Relaxed structures: Al5NP2As2

In Al5NP2As2, every Al atom was replaced by Ga or In. Each began in the structure of Al5NP2As2, and the atoms and the lattice relaxed within its symmetry.

Al5NP2As2 (R3m), unstable to distortion according to a learned potential, relaxed in LDA (CP2K):
{"group": "R3m", "cell": {"a": 3.753, "c": 46.158}, "sites": [["Al", "3a", 0, 0, 0.2051], ["Al", "3a", 0, 0, 0.3971], ["Al", "3a", 0, 0, 0.6067], ["Al", "3a", 0, 0, 0.799], ["Al", "3a", 0, 0, 0.9905], ["As", "3a", 0, 0, 0.1526], ["As", "3a", 0, 0, 0.3446], ["N", "3a", 0, 0, 0.9501], ["P", "3a", 0, 0, 0.5561], ["P", "3a", 0, 0, 0.7483]]}

In5NP2As2 (R3m), relaxed in LDA (CP2K):
{"group": "R3m", "cell": {"a": 4.066, "c": 50.086}, "sites": [["As", "3a", 0, 0, 0.6542], ["As", "3a", 0, 0, 0.8476], ["In", "3a", 0, 0, 0.008], ["In", "3a", 0, 0, 0.201], ["In", "3a", 0, 0, 0.3943], ["In", "3a", 0, 0, 0.6023], ["In", "3a", 0, 0, 0.7956], ["N", "3a", 0, 0, 0.0509], ["P", "3a", 0, 0, 0.2513], ["P", "3a", 0, 0, 0.4449]]}

Ga5NP2As2 (R3m), held on the lattice of Al5NP2As2, relaxed in r2SCAN (VASP):
{"group": "R3m", "cell": {"a": 3.786, "c": 46.492}, "sites": [["As", "3a", 0, 0, 0.1522], ["As", "3a", 0, 0, 0.3456], ["Ga", "3a", 0, 0, 0.2045], ["Ga", "3a", 0, 0, 0.3978], ["Ga", "3a", 0, 0, 0.6057], ["Ga", "3a", 0, 0, 0.799], ["Ga", "3a", 0, 0, 0.9918], ["N", "3a", 0, 0, 0.9499], ["P", "3a", 0, 0, 0.555], ["P", "3a", 0, 0, 0.7486]]}

Ga5NP2As2 (R3m), held on the lattice of Al5NP2As2, relaxed in PBEsol (VASP):
{"group": "R3m", "cell": {"a": 3.783, "c": 46.593}, "sites": [["As", "3a", 0, 0, 0.6544], ["As", "3a", 0, 0, 0.8477], ["Ga", "3a", 0, 0, 0.0086], ["Ga", "3a", 0, 0, 0.2011], ["Ga", "3a", 0, 0, 0.3942], ["Ga", "3a", 0, 0, 0.6022], ["Ga", "3a", 0, 0, 0.7953], ["N", "3a", 0, 0, 0.0503], ["P", "3a", 0, 0, 0.2514], ["P", "3a", 0, 0, 0.4449]]}
